Relaxed structures: ZrTiCoSi2

The amount of Ta in ZrTiCoSi2 was varied, by putting it in place of one Ti atom in cells of 45 and 25 atoms. In each cell the atoms and the lattice relaxed.

Ta substituting for Ti in ZrTiCoSi2 (I-4m2), 11.1% Ta, spin-polarized, relaxed in PBEsol:
{"group": "I-4m2", "cell": {"a": 11.277, "c": 10.631}, "sites": [["Co", "2d", 0, 0.5, 0.75], ["Co", "8h", 0.168, 0.332, 0.25], ["Co", "8i", 0, 0.1664, 0.7507], ["Si", "4e", 0, 0, 0.1087], ["Si", "8i", 0, 0.3313, 0.1058], ["Si", "8i", 0, 0.3337, 0.8898], ["Si", "16j", 0.1659, 0.1663, 0.6084], ["Ta", "2c", 0, 0.5, 0.25], ["Ti", "8h", 0.1676, 0.3324, 0.75], ["Ti", "8i", 0, 0.1674, 0.2498], ["Zr", "2b", 0, 0, 0.5], ["Zr", "8g", 0.1665, 0.1665, 0], ["Zr", "8i", 0, 0.3328, 0.5003]]}

Ta substituting for Ti in ZrTiCoSi2 (I-4m2), 20% Ta, spin-polarized, relaxed in PBEsol:
{"group": "I-4", "cell": {"a": 8.408, "c": 10.665}, "sites": [["Co", "2c", 0, 0.5, 0.25], ["Co", "8g", 0.1006, 0.1984, 0.7502], ["Si", "4e", 0, 0, 0.3921], ["Si", "8g", 0.0988, 0.6992, 0.1107], ["Si", "8g", 0.101, 0.702, 0.8949], ["Ta", "2d", 0, 0.5, 0.75], ["Ti", "8g", 0.1018, 0.1976, 0.2501], ["Zr", "2a", 0, 0, 0], ["Zr", "8g", 0.0995, 0.7001, 0.5002]]}
